Relaxed structures: Sc6Sn2O

One point defect at a time was put into Sc6Sn2O: Sc vacancy; Sn vacancy. The perfect cell has 36 atoms. Its lattice was held, and the atoms relaxed.

Sc6Sn2O (Fm-3m), relaxed in PBEsol:
{"group": "Fm-3m", "cell": {"a": 8.856}, "sites": [["O", "4a", 0, 0, 0], ["Sc", "24e", 0, 0, 0.2481], ["Sn", "8c", 0.25, 0.25, 0.25]]}

A neutral Sc vacancy in Sc6Sn2O (Fm-3m), 36-atom cell, relaxed in r2SCAN:
{"group": "P4mm", "cell": {"a": 8.948, "c": 8.948}, "sites": [["O", "1a", 0, 0, 0.0028], ["O", "1b", 0.5, 0.5, 0.9864], ["O", "2c", 0, 0.5, 0.5033], ["Sc", "1a", 0, 0, 0.2489], ["Sc", "1a", 0, 0, 0.7516], ["Sc", "1b", 0.5, 0.5, 0.7418], ["Sc", "2c", 0, 0.5, 0.2504], ["Sc", "2c", 0, 0.5, 0.7535], ["Sc", "4e", 0, 0.2484, 0.999], ["Sc", "4e", 0, 0.2526, 0.5007], ["Sc", "4f", 0.2483, 0.5, 0.4894], ["Sc", "4f", 0.2594, 0.5, 0.0123], ["Sn", "4d", 0.2459, 0.2459, 0.2498], ["Sn", "4d", 0.2526, 0.2526, 0.7503]]}

A neutral Sc vacancy in Sc6Sn2O (Fm-3m), 36-atom cell, relaxed in PBEsol:
{"group": "P4mm", "cell": {"a": 8.856, "c": 8.856}, "sites": [["O", "1a", 0, 0, 0.0021], ["O", "1b", 0.5, 0.5, 0.9903], ["O", "2c", 0, 0.5, 0.5029], ["Sc", "1a", 0, 0, 0.2484], ["Sc", "1a", 0, 0, 0.7521], ["Sc", "1b", 0.5, 0.5, 0.7434], ["Sc", "2c", 0, 0.5, 0.2518], ["Sc", "2c", 0, 0.5, 0.7516], ["Sc", "4e", 0, 0.2484, 0.9993], ["Sc", "4e", 0, 0.2525, 0.5007], ["Sc", "4f", 0.2489, 0.5, 0.4891], ["Sc", "4f", 0.2591, 0.5, 0.0117], ["Sn", "4d", 0.2461, 0.2461, 0.2497], ["Sn", "4d", 0.2529, 0.2529, 0.7503]]}

A neutral Sn vacancy in Sc6Sn2O (Fm-3m), 36-atom cell, relaxed in r2SCAN:
{"group": "P-43m", "cell": {"a": 8.948}, "sites": [["O", "4e", 0.2441, 0.2441, 0.2441], ["Sc", "12i", 0.0016, 0.2537, 0.2537], ["Sc", "12i", 0.2518, 0.2518, 0.4972], ["Sn", "1b", 0.5, 0.5, 0.5], ["Sn", "3c", 0, 0.5, 0.5], ["Sn", "3d", 0, 0, 0.5]]}

A neutral Sn vacancy in Sc6Sn2O (Fm-3m), 36-atom cell, relaxed in PBEsol:
{"group": "P-43m", "cell": {"a": 8.856}, "sites": [["O", "4e", 0.2463, 0.2463, 0.2463], ["Sc", "12i", 0.0024, 0.253, 0.253], ["Sc", "12i", 0.2514, 0.2514, 0.4977], ["Sn", "1b", 0.5, 0.5, 0.5], ["Sn", "3c", 0, 0.5, 0.5], ["Sn", "3d", 0, 0, 0.5]]}
